Relaxed structures: InNbO4

In InNbO4, one In atom in 6 was replaced by Cd, Lu or Pb. All runs used one cell of 36 atoms, in which the atoms and the lattice relaxed.

Cd substituting for In in InNbO4 (C2/m), 1 in 6, relaxed in r2SCAN:
36
Lattice="2.0987 -3.9016 -6.6585 -4.5581 1.9522 -6.6699 6.6593 5.8566 0.0089" pbc="T T T"
Cd -0.532 -1.954 -11.36
O 1.854 1.957 -11.278
O 0.236 0.027 -10.939
O 4.015 3.895 -10.792
O 2.218 -0.008 -9.099
O 2.17 3.915 -9.087
O -0.525 1.947 -9.031
O -0.551 -1.961 -8.93
O -2.232 -0.01 -8.715
In 0.14 -0.013 -8.665
O 4.407 1.956 -8.668
Nb -2.644 1.949 -8.589
In 0.117 3.91 -8.645
Nb 4.01 0.01 -8.54
Nb 3.981 3.906 -8.539
O -2.793 1.974 -6.828
O 3.906 -0.022 -6.739
O 3.853 3.918 -6.735
O 0.299 0.02 -6.591
O 7 1.928 -6.564
O 0.296 3.913 -6.571
Nb 0.193 0.011 -4.792
Nb 6.835 1.952 -4.762
Nb 0.194 3.892 -4.773
In 4.067 -0.002 -4.669
In 4.052 3.911 -4.669
O -0.117 1.955 -4.612
O 6.422 3.901 -4.646
O 4.718 1.959 -4.305
O 4.793 5.825 -4.286
O 2.001 -0.041 -4.239
O 1.994 3.954 -4.19
O 0.116 0.004 -2.494
O 4.029 3.922 -2.35
O 2.352 1.966 -2.078
In 4.722 5.865 -1.982

Cd substituting for In in InNbO4 (C2/m), 1 in 6, relaxed in PBEsol:
36
Lattice="2.1006 -3.8869 -6.6323 -4.5759 1.9454 -6.6483 6.6789 5.835 0.0129" pbc="T T T"
Cd -0.551 -1.947 -11.323
O 1.857 1.95 -11.23
O 0.236 0.021 -10.899
O 4.021 3.883 -10.745
O 2.22 -0.01 -9.076
O 2.17 3.902 -9.064
O -0.541 1.939 -8.997
O -0.572 -1.954 -8.905
O -2.253 -0.009 -8.687
In 0.143 -0.014 -8.631
Nb -2.656 1.942 -8.569
O 4.405 1.95 -8.639
In 0.117 3.896 -8.61
Nb 4.016 0.011 -8.52
Nb 3.985 3.892 -8.52
O -2.805 1.967 -6.803
O 3.905 -0.021 -6.717
O 3.852 3.904 -6.714
O 0.306 0.014 -6.562
O 7.019 1.924 -6.53
O 0.301 3.901 -6.542
Nb 0.193 0.011 -4.761
In 4.073 -0.006 -4.652
Nb 6.851 1.946 -4.726
Nb 0.192 3.879 -4.742
In 4.056 3.901 -4.653
O -0.111 1.947 -4.593
O 6.443 3.887 -4.616
O 4.737 1.952 -4.283
O 4.813 5.81 -4.265
O 2.004 -0.041 -4.21
O 1.997 3.94 -4.164
O 0.118 0.006 -2.489
O 4.029 3.91 -2.338
O 2.354 1.957 -2.071
In 4.742 5.846 -1.97

Lu substituting for In in InNbO4 (C2/m), 1 in 6, relaxed in r2SCAN:
36
Lattice="2.0829 -3.9008 -6.6671 -4.5438 1.9502 -6.6839 6.627 5.8515 0.0169" pbc="T T T"
Lu -0.5 -1.952 -11.389
O 1.869 1.959 -11.299
O 0.181 0.028 -10.974
O 4.05 3.893 -10.847
O 2.186 -0.007 -9.119
O 2.181 3.903 -9.107
O -0.537 -1.954 -9.011
O -0.535 1.955 -9.035
O -2.226 0 -8.732
In 0.124 0.002 -8.655
O 4.396 1.949 -8.682
Nb -2.651 1.952 -8.609
In 0.128 3.902 -8.647
Nb 3.978 -0.001 -8.542
Nb 3.977 3.901 -8.538
O -2.813 1.953 -6.818
O 3.863 -0.017 -6.743
O 3.854 3.915 -6.74
O 0.288 0.011 -6.587
O 6.965 1.94 -6.567
O 0.297 3.901 -6.573
Nb 0.177 -0.008 -4.789
Nb 6.819 1.95 -4.768
Nb 0.182 3.908 -4.775
In 4.047 0.012 -4.669
In 4.034 3.89 -4.664
O -0.253 1.951 -4.644
O 6.421 3.891 -4.631
O 4.711 1.954 -4.3
O 4.721 5.82 -4.299
O 1.981 0.001 -4.228
O 1.977 3.906 -4.194
O 0.098 0.006 -2.495
O 4.007 3.901 -2.336
O 2.318 1.952 -2.047
In 4.675 5.848 -1.963

Lu substituting for In in InNbO4 (C2/m), 1 in 6, relaxed in PBEsol:
36
Lattice="2.0826 -3.888 -6.6503 -4.5526 1.9436 -6.6699 6.6354 5.8319 0.0199" pbc="T T T"
Lu -0.503 -1.946 -11.365
O 1.873 1.952 -11.268
O 0.179 0.028 -10.949
O 4.059 3.88 -10.815
O 2.183 -0.008 -9.106
O 2.184 3.89 -9.097
O -0.547 -1.948 -8.993
O -0.547 1.95 -9.014
O -2.234 0.001 -8.715
O 4.394 1.942 -8.665
In 0.124 0.003 -8.628
Nb -2.657 1.946 -8.596
In 0.133 3.889 -8.622
Nb 3.978 -0.002 -8.531
Nb 3.983 3.887 -8.529
O -2.826 1.944 -6.803
O 3.856 -0.015 -6.732
O 3.849 3.902 -6.73
O 0.29 0.013 -6.565
O 0.302 3.886 -6.551
O 6.98 1.933 -6.541
Nb 0.172 -0.008 -4.765
Nb 0.175 3.895 -4.752
In 4.043 0.014 -4.662
Nb 6.831 1.944 -4.742
In 4.03 3.876 -4.657
O -0.267 1.945 -4.628
O 6.435 3.878 -4.613
O 4.725 1.948 -4.286
O 4.728 5.799 -4.286
O 1.978 0.006 -4.211
O 1.974 3.888 -4.174
O 0.098 0.006 -2.494
O 4.003 3.887 -2.33
O 2.316 1.945 -2.042
In 4.685 5.828 -1.95

Pb substituting for In in InNbO4 (C2/m), 1 in 6, spin-polarized, relaxed in r2SCAN:
36
Lattice="2.1059 -3.8745 -6.7041 -4.582 1.9548 -6.7275 6.6898 5.8313 0.0024" pbc="T T T"
Pb -0.608 -1.935 -11.516
O 1.846 1.963 -11.363
O 0.239 0.03 -11.007
O 3.989 3.882 -10.831
O 2.233 -0.003 -9.167
O -0.523 1.951 -9.119
O 2.172 3.923 -9.123
O -0.568 -1.944 -8.957
O -2.242 0.011 -8.784
In 0.152 0.002 -8.714
O 4.411 1.965 -8.696
In 0.116 3.91 -8.697
Nb 4.026 0.022 -8.598
Nb 3.978 3.904 -8.561
O -2.906 2.041 -6.983
O 3.931 -0.054 -6.795
O 3.853 3.945 -6.759
O 0.304 0.029 -6.641
O 7.074 1.911 -6.594
O 0.286 3.906 -6.612
Nb 0.219 0.007 -4.841
Nb 6.829 1.949 -4.804
Nb 0.226 3.89 -4.811
In 4.106 0.002 -4.717
O -0.098 1.949 -4.668
In 4.068 3.894 -4.689
O 6.455 3.886 -4.696
O 2.033 -0.06 -4.288
O 4.743 1.957 -4.342
O 4.825 5.805 -4.323
O 2.014 3.978 -4.226
O 0.119 0.009 -2.569
O 4.053 3.922 -2.363
O 2.381 1.962 -2.151
Nb 1.927 0 -2.024
In 4.767 5.846 -1.969

Pb substituting for In in InNbO4 (C2/m), 1 in 6, spin-polarized, relaxed in PBEsol:
36
Lattice="2.1024 -3.8686 -6.6823 -4.5978 1.9458 -6.7095 6.7026 5.8171 0.013" pbc="T T T"
Pb -0.607 -1.936 -11.475
O 1.848 1.954 -11.316
O 0.235 0.037 -10.971
O 3.995 3.863 -10.79
O 2.226 -0.011 -9.145
O -0.543 1.944 -9.084
O 2.169 3.91 -9.108
O -0.585 -1.947 -8.938
O -2.255 0.004 -8.769
In 0.145 -0.002 -8.682
O 4.402 1.955 -8.674
In 0.113 3.896 -8.661
Nb 4.022 0.018 -8.577
Nb 3.978 3.889 -8.545
O -2.944 2.006 -6.96
O 3.92 -0.049 -6.773
O 3.845 3.927 -6.742
O 0.306 0.024 -6.615
O 7.082 1.906 -6.56
O 0.292 3.897 -6.582
Nb 0.214 0.003 -4.813
Nb 6.844 1.943 -4.766
Nb 0.218 3.88 -4.779
In 4.103 0.008 -4.701
O -0.122 1.943 -4.652
In 4.061 3.879 -4.676
O 6.481 3.875 -4.665
O 2.03 -0.048 -4.264
O 4.758 1.954 -4.318
O 4.838 5.777 -4.3
O 2.011 3.953 -4.196
O 0.118 0.01 -2.567
O 4.046 3.909 -2.347
O 2.376 1.953 -2.128
Nb 1.928 -0.001 -2.019
In 4.78 5.826 -1.951
